Relaxed structures: LiBiSn2O6

Hydrostatic pressure was applied to LiBiSn2O6. The atoms and the lattice relaxed at each pressure.

LiBiSn2O6 (R3), at 2 GPa, relaxed in PBEsol (VASP):
{"group": "R3", "cell": {"a": 5.549, "c": 13.936}, "sites": [["Bi", "3a", 0, 0, 0.7824], ["Li", "3a", 0, 0, 0.2994], ["O", "9b", 0.0665, 0.3593, 0.5763], ["O", "9b", 0.0868, 0.732, 0.0786], ["Sn", "3a", 0, 0, 0.0084], ["Sn", "3a", 0, 0, 0.5109]]}

LiBiSn2O6 (R3), at 4 GPa, relaxed in PBEsol (VASP):
{"group": "R3", "cell": {"a": 5.524, "c": 13.849}, "sites": [["Bi", "3a", 0, 0, 0.2187], ["Li", "3a", 0, 0, 0.7017], ["O", "9b", 0.0218, 0.6016, 0.2546], ["O", "9b", 0.0258, 0.3965, 0.7567], ["Sn", "3a", 0, 0, 0.4885], ["Sn", "3a", 0, 0, 0.9916]]}

LiBiSn2O6 (R3), at 6 GPa, relaxed in PBEsol (VASP):
{"group": "R3", "cell": {"a": 5.501, "c": 13.766}, "sites": [["Bi", "3a", 0, 0, 0.7803], ["Li", "3a", 0, 0, 0.2975], ["O", "9b", 0.0603, 0.3591, 0.577], ["O", "9b", 0.0869, 0.7315, 0.0789], ["Sn", "3a", 0, 0, 0.0083], ["Sn", "3a", 0, 0, 0.512]]}

LiBiSn2O6 (R3), at 8 GPa, relaxed in PBEsol (VASP):
{"group": "R3", "cell": {"a": 5.48, "c": 13.688}, "sites": [["Bi", "3a", 0, 0, 0.7793], ["Li", "3a", 0, 0, 0.297], ["O", "9b", 0.0576, 0.3591, 0.5772], ["O", "9b", 0.087, 0.7313, 0.079], ["Sn", "3a", 0, 0, 0.0083], ["Sn", "3a", 0, 0, 0.5125]]}
